Relaxed structures: AgZrPO5

In AgZrPO5, one P atom in 4 was replaced by Ge or As. All runs used one cell of 32 atoms, in which the atoms and the lattice relaxed.

AgZrPO5 (C2/c), relaxed in HSE06:
{"group": "C2/c", "cell": {"a": 7.245, "b": 8.715, "c": 7.673, "beta": 117.34}, "sites": [["Ag", "4e", 0, 0.3238, 0.75], ["O", "4e", 0, 0.0715, 0.75], ["O", "8f", 0.0635, 0.2256, 0.1229], ["O", "8f", 0.1809, 0.434, 0.3796], ["P", "4e", 0, 0.3272, 0.25], ["Zr", "4a", 0, 0, 0]]}

Ge substituting for P in AgZrPO5 (C2/c), 1 in 4, spin-polarized, relaxed in HSE06:
32
Lattice="-7.0225 0 -0.0396 0.0835 -4.4105 6.906 0.0835 4.4105 6.906" pbc="T T T"
O -0.885 -0.675 1.658
O -3.588 -0.609 2.548
Zr -1.626 -0.056 3.359
O -6.816 0.524 3.992
O -1.637 -1.932 4.341
O -4.824 2.62 4.432
Ag -6.082 -1.478 5.145
Ge -6.082 1.607 5.145
P -2.571 -2.828 5.165
O -2.571 0.668 5.165
Ag -2.571 2.723 5.165
O -0.317 2.62 5.897
O -3.505 -1.932 5.988
O -1.799 -3.764 6.103
O -5.348 0.524 6.298
Zr 0.073 -4.361 6.865
Zr -3.516 -0.056 6.97
O -5.117 3.704 7.575
O -3.32 1.952 7.723
O -6.877 -2.465 7.812
O -1.554 -0.609 7.781
Ag -0.657 1.512 8.37
P -4.283 2.841 8.538
P -0.775 -1.57 8.697
O -4.256 -0.675 8.671
Ag -4.402 -2.898 8.865
O -5.204 1.945 9.384
O -1.738 -2.458 9.512
O 0.059 -0.706 9.661
Zr -5.131 0.05 10.37
O -3.26 0.647 11.133
O -5.999 0.726 12.051

Ge substituting for P in AgZrPO5 (C2/c), 1 in 4, spin-polarized, relaxed in PBEsol:
32
Lattice="-7.3559 0 -0.0344 0.0836 -4.321 6.8611 0.0836 4.321 6.8611" pbc="T T T"
O -0.952 -0.675 1.668
O -3.731 -0.466 2.505
Zr -1.734 -0.049 3.442
O -7.244 0.357 4.084
O -1.845 -1.998 4.193
O -5.26 2.454 4.173
P -2.696 -2.882 5.133
Ag -6.374 -1.544 5.116
O -2.696 0.566 5.133
Ge -6.374 1.484 5.116
Ag -2.696 2.734 5.133
O -3.547 -1.998 6.073
O -5.504 0.357 6.147
O -0.132 2.454 6.093
Zr -7.258 -4.257 6.829
Zr -3.657 -0.049 6.824
O -3.588 1.986 7.626
O -5.388 3.794 7.605
O 0.071 -2.334 7.736
O -1.661 -0.466 7.761
Ag -1.09 1.602 8.138
P -4.51 2.889 8.491
P -0.798 -1.432 8.636
O -4.439 -0.675 8.598
Ag -4.218 -2.719 8.989
O -5.379 1.987 9.391
O -1.72 -2.335 9.5
O 0.08 -0.527 9.522
Zr -5.406 0.064 10.263
O -3.515 0.515 11.147
O -6.29 0.649 11.977
O -1.709 0.515 12.841

Ge substituting for P in AgZrPO5 (C2/c), 1 in 4, spin-polarized, relaxed in r2SCAN:
32
Lattice="-6.9278 0 -0.0597 0.1022 -4.4241 6.8892 0.1022 4.4241 6.8892" pbc="T T T"
O -0.855 -0.711 1.661
O -3.561 -0.625 2.569
Zr -1.6 -0.059 3.371
O -6.665 0.553 3.921
O -1.552 -1.944 4.353
O -4.719 2.645 4.416
P -2.521 -2.838 5.145
Ag -5.985 -1.454 5.115
O -2.521 0.661 5.145
Ge -5.985 1.63 5.115
Ag -2.521 2.765 5.145
O -3.491 -1.944 5.936
O -0.324 2.645 5.873
O -1.789 -3.769 6.125
O -5.305 0.553 6.308
Zr 0.102 -4.36 6.864
Zr -3.443 -0.059 6.918
O -4.982 3.702 7.497
O -1.482 -0.625 7.72
O -3.207 1.937 7.735
O -6.707 -2.473 7.8
Ag -0.611 1.504 8.281
P -4.196 2.838 8.503
O -4.188 -0.711 8.628
P -0.744 -1.586 8.676
Ag -4.33 -2.92 8.897
O -5.161 1.951 9.319
O -1.733 -2.488 9.443
O 0.042 -0.722 9.681
Zr -5.043 0.064 10.314
O -3.152 0.655 11.053
O -5.883 0.762 12.004

As substituting for P in AgZrPO5 (C2/c), 1 in 4, relaxed in HSE06:
32
Lattice="-7.2738 0 -0.044 0.0923 -4.3894 6.8378 0.0923 4.3894 6.8378" pbc="T T T"
O -0.944 -0.624 1.675
O -3.705 -0.568 2.544
Zr -1.819 -0.001 3.383
O -7.158 0.452 4.095
O -1.77 -1.965 4.224
O -5.247 2.449 4.184
P -2.658 -2.849 5.112
Ag -6.295 -1.595 5.09
O -2.658 0.623 5.112
As -6.295 1.5 5.09
Ag -2.658 2.854 5.112
O -1.791 -3.774 5.985
O -3.546 -1.965 6
O -0.069 2.449 6.039
O -5.433 0.452 6.085
Zr 0.068 -4.355 6.847
Zr -3.498 -0.001 6.841
O -3.535 1.996 7.634
O -5.318 3.796 7.609
O -7.148 -2.406 7.656
O -1.612 -0.568 7.68
Ag -4.445 -2.834 8.492
O -4.373 -0.624 8.548
P -4.452 2.88 8.493
P -0.773 -1.509 8.568
Ag -0.779 1.555 8.57
O -1.69 -2.393 9.428
O -5.35 1.983 9.362
O 0.094 -0.593 9.453
Zr -5.292 0.034 10.214
O -3.433 0.615 11.077
O -6.203 0.596 11.928

As substituting for P in AgZrPO5 (C2/c), 1 in 4, relaxed in PBEsol:
32
Lattice="-7.2818 0 -0.03 0.0789 -4.3421 6.8551 0.0789 4.3421 6.8551" pbc="T T T"
O -0.949 -0.629 1.68
O -3.712 -0.52 2.562
Zr -1.825 0 3.396
O -7.161 0.393 4.105
O -1.774 -1.954 4.236
O -5.243 2.408 4.198
P -2.672 -2.837 5.13
Ag -6.312 -1.604 5.115
O -2.672 0.624 5.13
As -6.312 1.468 5.115
Ag -2.672 2.806 5.13
O -1.808 -3.774 6.013
O -3.569 -1.954 6.024
O -5.464 0.393 6.125
O -0.1 2.408 6.063
Zr 0.056 -4.299 6.868
Zr -3.518 0 6.864
O -3.552 1.989 7.648
O -5.336 3.804 7.629
O -7.167 -2.365 7.693
O -1.631 -0.52 7.698
Ag -4.467 -2.788 8.541
P -4.472 2.873 8.518
P -0.792 -1.469 8.597
O -4.394 -0.629 8.58
Ag -0.797 1.554 8.574
O -5.379 1.977 9.393
O -1.712 -2.353 9.467
O 0.072 -0.538 9.487
Zr -5.32 0.043 10.247
O -3.457 0.568 11.102
O -6.234 0.588 11.97

As substituting for P in AgZrPO5 (C2/c), 1 in 4, relaxed in r2SCAN:
32
Lattice="-7.167 0 -0.0555 0.1017 -4.4037 6.8358 0.1017 4.4037 6.8358" pbc="T T T"
O -0.926 -0.66 1.673
O -3.682 -0.592 2.581
Zr -1.786 -0.003 3.379
O -6.999 0.478 4.027
O -5.101 2.475 4.215
O -1.678 -1.956 4.259
P -2.611 -2.839 5.106
Ag -6.195 -1.574 5.078
O -2.611 0.649 5.106
As -6.195 1.527 5.078
Ag -2.611 2.886 5.106
O -1.793 -3.763 6.031
O -3.545 -1.956 5.953
O -0.121 2.475 5.997
O -5.391 0.478 6.13
Zr 0.079 -4.366 6.847
Zr -3.437 -0.003 6.833
O -5.193 3.785 7.549
O -1.54 -0.592 7.631
O -6.974 -2.428 7.68
O -3.416 1.986 7.662
Ag -4.364 -2.869 8.5
O -4.296 -0.66 8.539
Ag -0.757 1.535 8.548
P -4.373 2.87 8.482
P -0.748 -1.534 8.566
O -5.314 1.976 9.313
O -1.705 -2.417 9.386
O 0.072 -0.618 9.499
Zr -5.2 0.038 10.201
O -3.328 0.64 11.017
O -6.093 0.63 11.914
